Trigonal Cs2Lu2S3Te from first principles

Cs2Lu2S3Te was modelled from Cs2Y2S3Te (P3m1) by replacing Y by Lu.

Method
Our DFT code relaxed the cell in r2SCAN, with our DFT code's soft PAW datasets, plane waves to 500 eV, Gaussian smearing of 0.02 eV. That geometry also served for the hybrid HSE06 (our DFT code). A copy was also relaxed with PBEsol (our DFT code).

Computing times, on virtual CPUs of a shared AMD EPYC server
Method | k-points | One run
r2SCAN (our DFT code) | 7×7×2 | 46 s on 1 CPU
PBEsol (our DFT code) | 7×7×2 | 28 s on 1 CPU
SCAN (GPAW) | 7×7×2 | not given
TM (VASP) | 7×7×2 | not given
DSH (our DFT code) | 4×4×1 | 68 s on 1 CPU
HSE06 (our DFT code) | 4×4×1 | 48 s on 1 CPU
One run is the wall time to compute the 8-atom cell from scratch, at fixed geometry with those k-points, plus any analysis of its bands, orbitals and charges, which differs between methods. One run of DSH (our DFT code) leaves out the run for its permittivity. Semilocal runs correct the energies, forces and stresses of HSE06 (our DFT code) for a coarse k-mesh, and a single run's time leaves them out.

Spin-orbit coupling is left out of the properties listed below, though the crystal holds Te. The formation energy's elemental references include the S8 molecule. The HSE06 k-mesh is coarse, which can put its gap about 0.05 eV off.

Properties
Property | r2SCAN | HSE06 | PBEsol
Band gap (eV) | 1.13 | 1.53 | 0.60
Formation energy (eV/atom) | −1.948 | n/a | −1.700
Volume per atom (Å³) | 30.09 | n/a | 28.83
Mean static permittivity | 12.1 | n/a | 13.6
Bulk modulus (GPa) | n/a | n/a | 43
Harmonic-mean electron mass (m_e) | 0.464 | 0.445 | 0.433

In r2SCAN the gap is indirect; the valence edge is mainly Te p. The hybrid DSH in our DFT code disagrees on the band gap, giving 2.07 eV. Local-orbital rev-vdW-DF2 in the program CP2K has no result, as it failed a test of convergence.

Stability
At 0 K, r2SCAN finds no imaginary vibration at the zone centre.

Structure
The crystal is trigonal (P3m1). Its primitive cell in extended XYZ format, in Å:
8
Lattice="-2.0499 -3.5505 0 4.0998 0 0 0 0 16.5351" pbc="T T T"
S 0 0 5.343
S 2.05 -1.184 2.546
S 2.05 -1.184 13.955
Lu 0 -2.367 3.947
Lu 0 -2.367 12.588
Te 0 0 10.764
Cs 0 0 16.526
Cs 2.05 -1.184 7.907